LiCoO2 (Fd-3m)

The starting structure is Materials Project mp-849273.

Method
VASP relaxed the atoms and the lattice in PBE+U, with PBE PAW potentials (Li_sv, O, Co), a 520 eV cutoff, Gaussian smearing of 0.05 eV, U = 3.32 eV on Co d and 5×5×5 k-points along the computed cell's own vectors. r2SCAN was run once at that geometry, with no U, from the same starting spins. The spins are collinear and spin–orbit coupling is left out, so no moment has an orbital part. An atom's moment is the part within a sphere round it, so the atoms' moments needn't add up to the cell's.

Computing times, on virtual CPUs of a shared Intel Xeon server
Method | k-points | Work | Runs | Total CPU time
PBE+U (VASP) | 5×5×5 | 1 cell of 16 atoms, relaxed | 16 | 1.8 h
r2SCAN (VASP) | 5×5×5 | 1 cell of 16 atoms, fixed geometry | 1 | 5.7 min
A total includes any relaxation, mostly from another method's geometry, and further runs for band edges, spin states, other properties or references, whose cells and meshes can differ.

The PBE+U formation energy is against the pure elements, each relaxed by the same method but with no U on Co. It includes the fitted corrections of Wang et al. (2021) that the Materials Project uses: −0.687 eV for each O and −1.638 eV for each Co. In a test on known compounds, such values lay typically 0.05 eV per atom from measured enthalpies, and over 0.18 in one case of ten. It doesn't show whether the crystal is stable against other compounds.

Structure
The crystal is cubic (Fd-3m). Its 16-atom cell in fractional coordinates:
a, b, c = 5.687, 5.687, 5.687 Å; α, β, γ = 60°, 60°, 60°
Li 0.125 0.125 0.125
Li 0.125 0.625 0.125
Li 0.625 0.125 0.125
Li 0.125 0.125 0.625
O 0.8651 0.8651 0.4048
O 0.8651 0.8651 0.8651
O 0.4048 0.8651 0.8651
O 0.8651 0.4048 0.8651
O 0.3849 0.8452 0.3849
O 0.8452 0.3849 0.3849
O 0.3849 0.3849 0.3849
O 0.3849 0.3849 0.8452
Co 0.625 0.125 0.625
Co 0.625 0.625 0.125
Co 0.125 0.625 0.625
Co 0.625 0.625 0.625

Spin moments in μB, in the same order of atoms:
PBE+U: 0.00 0.00 0.00 0.00 0.00 0.00 0.00 0.00 0.00 0.00 0.00 0.00 0.00 0.00 0.00 0.00
r2SCAN: 0.00 0.00 0.00 0.00 0.00 0.00 0.00 0.00 0.00 0.00 0.00 0.00 0.00 0.00 0.00 0.00

Results
Net spin moment of the 16-atom cell: PBE+U gives 0.00 μB, r2SCAN gives 0.00 μB
Formation energy: PBE+U gives −1.776 eV/atom
Volume: PBE+U gives 8.13 Å³ per atom

In PBE+U the state given has no atom with a moment of 0.1 μB or more, and a gap at the computed k-points. Its spins started with sizes of 0.6 μB on Co. The crystal was first relaxed from a start with parallel spins, and two other patterns of signs were then tried at that geometry. Both ended with much the same moments as the first. An order that wasn't tried may lie lower. The same was done from high starting moments on Co, which ended 126 meV per atom higher, with up to 3.0 μB on Co. The relaxation kept the symmetry of the atoms and their starting spins. Any distortions of under 0.02 Å were then averaged out.